Relaxed structures: Hf2CN

The amount of Zr in Hf2CN was varied, by putting it in place of one Hf atom (next to 3 C and 3 N) in cells of 32 and 8 atoms. In each cell the atoms and the lattice relaxed.

Zr substituting for Hf (next to 3 C and 3 N) in Hf2CN (R-3m), 6.25% Zr, relaxed in PBEsol (VASP):
{"group": "R3m", "cell": {"a": 6.45, "c": 31.518}, "sites": [["C", "3a", 0, 0, 0.3763], ["C", "3a", 0, 0, 0.6237], ["C", "9b", 0.1667, 0.3335, 0.9569], ["C", "9b", 0.1676, 0.3351, 0.7093], ["Hf", "3a", 0, 0, 0.2503], ["Hf", "3a", 0, 0, 0.5001], ["Hf", "3a", 0, 0, 0.9999], ["Hf", "9b", 0.0002, 0.5001, 0.5], ["Hf", "9b", 0.1667, 0.3334, 0.083], ["Hf", "9b", 0.1667, 0.3334, 0.3333], ["Hf", "9b", 0.1667, 0.3335, 0.5836], ["N", "3a", 0, 0, 0.1266], ["N", "3a", 0, 0, 0.8735], ["N", "9b", 0.0007, 0.5003, 0.8735], ["N", "9b", 0.0039, 0.502, 0.127], ["Zr", "3a", 0, 0, 0.7499]]}

Zr substituting for Hf (next to 3 C and 3 N) in Hf2CN (R-3m), 25% Zr, relaxed in PBEsol (VASP):
8
Lattice="-3.2342 0 0 1.6171 -2.8009 0 -1.6171 0.9336 10.5327" pbc="T T T"
Hf -3.234 0 0.009
C -1.617 -0.934 1.372
Hf 0 -1.867 2.62
N -3.234 0 3.993
Hf -1.617 -0.934 5.264
N 0 -1.867 6.488
Zr -3.234 0 7.908
C -1.617 -0.934 9.211
